Relaxed structures: HgCd4STe4

Biaxial strain was applied to HgCd4STe4 in the (0001) plane. Positive strain is tensile. Indices refer to the conventional cell of the ordered crystal (R3m). The atoms and the rest of the lattice relaxed, so that the only stress is the imposed one.

HgCd4STe4 (R3m), relaxed in GAM (VASP):
{"group": "R3m", "cell": {"a": 4.684, "c": 57.272}, "sites": [["Cd", "3a", 0, 0, 0.0999], ["Cd", "3a", 0, 0, 0.2951], ["Cd", "3a", 0, 0, 0.6974], ["Cd", "3a", 0, 0, 0.9049], ["Hg", "3a", 0, 0, 0.5023], ["S", "3a", 0, 0, 0.2497], ["Te", "3a", 0, 0, 0.0489], ["Te", "3a", 0, 0, 0.4512], ["Te", "3a", 0, 0, 0.6465], ["Te", "3a", 0, 0, 0.854]]}

HgCd4STe4 (R3m), -0.8% biaxial strain in the (0001) plane, relaxed in r2SCAN (our DFT code):
{"group": "R3m", "cell": {"a": 4.511, "c": 55.999}, "sites": [["Cd", "3a", 0, 0, 0.0998], ["Cd", "3a", 0, 0, 0.2948], ["Cd", "3a", 0, 0, 0.6973], ["Cd", "3a", 0, 0, 0.9049], ["Hg", "3a", 0, 0, 0.502], ["S", "3a", 0, 0, 0.2494], ["Te", "3a", 0, 0, 0.0493], ["Te", "3a", 0, 0, 0.4516], ["Te", "3a", 0, 0, 0.6468], ["Te", "3a", 0, 0, 0.8542]]}

HgCd4STe4 (R3m), -0.8% biaxial strain in the (0001) plane, relaxed in PBEsol (our DFT code):
{"group": "R3m", "cell": {"a": 4.466, "c": 55.452}, "sites": [["Cd", "3a", 0, 0, 0.095], ["Cd", "3a", 0, 0, 0.3028], ["Cd", "3a", 0, 0, 0.7052], ["Cd", "3a", 0, 0, 0.9003], ["Hg", "3a", 0, 0, 0.498], ["S", "3a", 0, 0, 0.7507], ["Te", "3a", 0, 0, 0.1458], ["Te", "3a", 0, 0, 0.3531], ["Te", "3a", 0, 0, 0.5484], ["Te", "3a", 0, 0, 0.9507]]}

HgCd4STe4 (R3m), -0.8% biaxial strain in the (0001) plane, relaxed in HSE06 (our DFT code):
{"group": "R3m", "cell": {"a": 4.512, "c": 56.044}, "sites": [["Cd", "3a", 0, 0, 0.0954], ["Cd", "3a", 0, 0, 0.3026], ["Cd", "3a", 0, 0, 0.7051], ["Cd", "3a", 0, 0, 0.9002], ["Hg", "3a", 0, 0, 0.498], ["S", "3a", 0, 0, 0.7505], ["Te", "3a", 0, 0, 0.1461], ["Te", "3a", 0, 0, 0.3531], ["Te", "3a", 0, 0, 0.5483], ["Te", "3a", 0, 0, 0.9507]]}

HgCd4STe4 (R3m), +0.8% biaxial strain in the (0001) plane, relaxed in r2SCAN (our DFT code):
{"group": "R3m", "cell": {"a": 4.583, "c": 55.272}, "sites": [["Cd", "3a", 0, 0, 0.1002], ["Cd", "3a", 0, 0, 0.2952], ["Cd", "3a", 0, 0, 0.6976], ["Cd", "3a", 0, 0, 0.9052], ["Hg", "3a", 0, 0, 0.5025], ["S", "3a", 0, 0, 0.2491], ["Te", "3a", 0, 0, 0.0489], ["Te", "3a", 0, 0, 0.4512], ["Te", "3a", 0, 0, 0.6464], ["Te", "3a", 0, 0, 0.8538]]}

HgCd4STe4 (R3m), +0.8% biaxial strain in the (0001) plane, relaxed in PBEsol (our DFT code):
{"group": "R3m", "cell": {"a": 4.538, "c": 54.717}, "sites": [["Cd", "3a", 0, 0, 0.1001], ["Cd", "3a", 0, 0, 0.2952], ["Cd", "3a", 0, 0, 0.6976], ["Cd", "3a", 0, 0, 0.9053], ["Hg", "3a", 0, 0, 0.5025], ["S", "3a", 0, 0, 0.249], ["Te", "3a", 0, 0, 0.0488], ["Te", "3a", 0, 0, 0.4512], ["Te", "3a", 0, 0, 0.6464], ["Te", "3a", 0, 0, 0.8538]]}

HgCd4STe4 (R3m), +0.8% biaxial strain in the (0001) plane, relaxed in HSE06 (our DFT code):
{"group": "R3m", "cell": {"a": 4.584, "c": 55.358}, "sites": [["Cd", "3a", 0, 0, 0.0952], ["Cd", "3a", 0, 0, 0.3023], ["Cd", "3a", 0, 0, 0.7048], ["Cd", "3a", 0, 0, 0.8998], ["Hg", "3a", 0, 0, 0.4976], ["S", "3a", 0, 0, 0.7508], ["Te", "3a", 0, 0, 0.1465], ["Te", "3a", 0, 0, 0.3535], ["Te", "3a", 0, 0, 0.5487], ["Te", "3a", 0, 0, 0.951]]}

HgCd4STe4 (R3m), +1.6% biaxial strain in the (0001) plane, relaxed in r2SCAN (our DFT code):
{"group": "R3m", "cell": {"a": 4.62, "c": 54.92}, "sites": [["Cd", "3a", 0, 0, 0.1004], ["Cd", "3a", 0, 0, 0.2954], ["Cd", "3a", 0, 0, 0.6978], ["Cd", "3a", 0, 0, 0.9053], ["Hg", "3a", 0, 0, 0.5027], ["S", "3a", 0, 0, 0.249], ["Te", "3a", 0, 0, 0.0487], ["Te", "3a", 0, 0, 0.451], ["Te", "3a", 0, 0, 0.6462], ["Te", "3a", 0, 0, 0.8536]]}

HgCd4STe4 (R3m), +1.6% biaxial strain in the (0001) plane, relaxed in PBEsol (our DFT code):
{"group": "R3m", "cell": {"a": 4.574, "c": 54.359}, "sites": [["Cd", "3a", 0, 0, 0.0946], ["Cd", "3a", 0, 0, 0.3022], ["Cd", "3a", 0, 0, 0.7047], ["Cd", "3a", 0, 0, 0.8997], ["Hg", "3a", 0, 0, 0.4973], ["S", "3a", 0, 0, 0.7511], ["Te", "3a", 0, 0, 0.1464], ["Te", "3a", 0, 0, 0.3538], ["Te", "3a", 0, 0, 0.549], ["Te", "3a", 0, 0, 0.9514]]}

HgCd4STe4 (R3m), +1.6% biaxial strain in the (0001) plane, relaxed in GAM (VASP):
{"group": "R3m", "cell": {"a": 4.758, "c": 56.673}, "sites": [["Cd", "3a", 0, 0, 0.095], ["Cd", "3a", 0, 0, 0.3023], ["Cd", "3a", 0, 0, 0.7045], ["Cd", "3a", 0, 0, 0.8999], ["Hg", "3a", 0, 0, 0.4974], ["S", "3a", 0, 0, 0.7504], ["Te", "3a", 0, 0, 0.1463], ["Te", "3a", 0, 0, 0.3537], ["Te", "3a", 0, 0, 0.5491], ["Te", "3a", 0, 0, 0.9514]]}

HgCd4STe4 (R3m), +1.6% biaxial strain in the (0001) plane, relaxed in r2SCAN+SOC (our DFT code):
{"group": "R3m", "cell": {"a": 4.616, "c": 54.877}, "sites": [["Cd", "3a", 0, 0, 0.0948], ["Cd", "3a", 0, 0, 0.3022], ["Cd", "3a", 0, 0, 0.7047], ["Cd", "3a", 0, 0, 0.8995], ["Hg", "3a", 0, 0, 0.4972], ["S", "3a", 0, 0, 0.7512], ["Te", "3a", 0, 0, 0.1466], ["Te", "3a", 0, 0, 0.3538], ["Te", "3a", 0, 0, 0.5488], ["Te", "3a", 0, 0, 0.9513]]}

HgCd4STe4 (R3m), +1.6% biaxial strain in the (0001) plane, relaxed in HSE06 (our DFT code):
{"group": "R3m", "cell": {"a": 4.621, "c": 55.028}, "sites": [["Cd", "3a", 0, 0, 0.1004], ["Cd", "3a", 0, 0, 0.2954], ["Cd", "3a", 0, 0, 0.6979], ["Cd", "3a", 0, 0, 0.905], ["Hg", "3a", 0, 0, 0.5027], ["S", "3a", 0, 0, 0.2491], ["Te", "3a", 0, 0, 0.0488], ["Te", "3a", 0, 0, 0.4511], ["Te", "3a", 0, 0, 0.6464], ["Te", "3a", 0, 0, 0.8533]]}

HgCd4STe4 (R3m), +1.6% biaxial strain in the (0001) plane, other dimensions held, relaxed in r2SCAN (our DFT code):
{"group": "R3m", "cell": {"a": 4.62, "c": 55.639}, "sites": [["Cd", "3a", 0, 0, 0.1002], ["Cd", "3a", 0, 0, 0.2953], ["Cd", "3a", 0, 0, 0.6977], ["Cd", "3a", 0, 0, 0.905], ["Hg", "3a", 0, 0, 0.5025], ["S", "3a", 0, 0, 0.2493], ["Te", "3a", 0, 0, 0.0488], ["Te", "3a", 0, 0, 0.4512], ["Te", "3a", 0, 0, 0.6464], ["Te", "3a", 0, 0, 0.8537]]}

HgCd4STe4 (R3m), +1.6% biaxial strain in the (0001) plane, other dimensions held, relaxed in PBEsol (our DFT code):
{"group": "R3m", "cell": {"a": 4.574, "c": 55.079}, "sites": [["Cd", "3a", 0, 0, 0.0949], ["Cd", "3a", 0, 0, 0.3023], ["Cd", "3a", 0, 0, 0.7047], ["Cd", "3a", 0, 0, 0.8999], ["Hg", "3a", 0, 0, 0.4975], ["S", "3a", 0, 0, 0.7508], ["Te", "3a", 0, 0, 0.1463], ["Te", "3a", 0, 0, 0.3535], ["Te", "3a", 0, 0, 0.5488], ["Te", "3a", 0, 0, 0.9512]]}

HgCd4STe4 (R3m), +1.6% biaxial strain in the (0001) plane, other dimensions held, relaxed in HSE06 (our DFT code):
{"group": "R3m", "cell": {"a": 4.621, "c": 55.697}, "sites": [["Cd", "3a", 0, 0, 0.1002], ["Cd", "3a", 0, 0, 0.2953], ["Cd", "3a", 0, 0, 0.6978], ["Cd", "3a", 0, 0, 0.9047], ["Hg", "3a", 0, 0, 0.5024], ["S", "3a", 0, 0, 0.2493], ["Te", "3a", 0, 0, 0.0489], ["Te", "3a", 0, 0, 0.4513], ["Te", "3a", 0, 0, 0.6466], ["Te", "3a", 0, 0, 0.8534]]}
